Crystal record: InAlS2O (C2)

InAlS2O was built from InAlO3 (R32; itself made from Al2O3 by substitution) by replacing 66.7% of the O by S in an ordered pattern.

Method
The geometry is from PBEsol (our DFT code, 420 eV cutoff) under symmetry constraints. Single-point runs followed with the hybrid HSE06 (VASP). Values from the machine-learned potential MACE-MPA-0 follow a separate relaxation.

Computing times, on virtual CPUs of a shared Intel Xeon (Granite Rapids) server
Method | k-points | One run
PBEsol (our DFT code) | 6×6×6 | 3.3 min on 1 CPU
r2SCAN+D3(BJ) (our DFT code) | 6×6×6 | 68 s on 1 CPU
HSE06 (VASP) | 3×3×3 | not given
MACE-MPA-0 | n/a | under 1 s on 1 CPU
One run is the wall time to compute the 10-atom cell from scratch, at fixed geometry with those k-points, plus any analysis of its bands, orbitals and charges, which differs between methods.

The formation energy's elemental references include the S8 molecule.

Structure
The crystal is monoclinic (C2). Its primitive cell in POSCAR format:
InAlS2O
1.0
2.9154 1.8392 5.1629
-3.0285 1.7485 5.2573
-0.1351 -3.4444 5.1629
S O Al In
4 2 2 2
Direct
0.6876 0.3326 0.9838
0.1973 0.5 0.8027
0.3425 0 0.6575
0.0162 0.6674 0.3124
0.4986 0.7488 0.2448
0.7552 0.2512 0.5014
0.4475 0.3952 0.3937
0.6063 0.6048 0.5525
0.8405 0.9241 0.8916
0.1084 0.0759 0.1595

Al has 2 O at 1.92 to 2.04 and 4 S at 2.32 to 2.44 Å; In has 2 O at 2.25 to 2.37 and 4 S at 2.50 to 2.87 Å.

Properties
Method | Band gap (eV) | Formation energy (eV/atom) | Volume per atom (Å³) | Bulk modulus (GPa)
PBEsol | 0.26 | −1.195 | 16.16 | n/a
HSE06 | 1.26 | n/a | n/a | n/a
MACE-MPA-0 | n/a | −1.171 | 17.40 | 69

The PBEsol gap is so narrow that the bands may be crossed or inverted.

Stability
At 0 K, MACE-MPA-0 finds no imaginary vibration in a supercell of 80 atoms. Its PBEsol energy of mixing from InAlO3 and InAlS3 in the R32 structure is +115 meV/atom.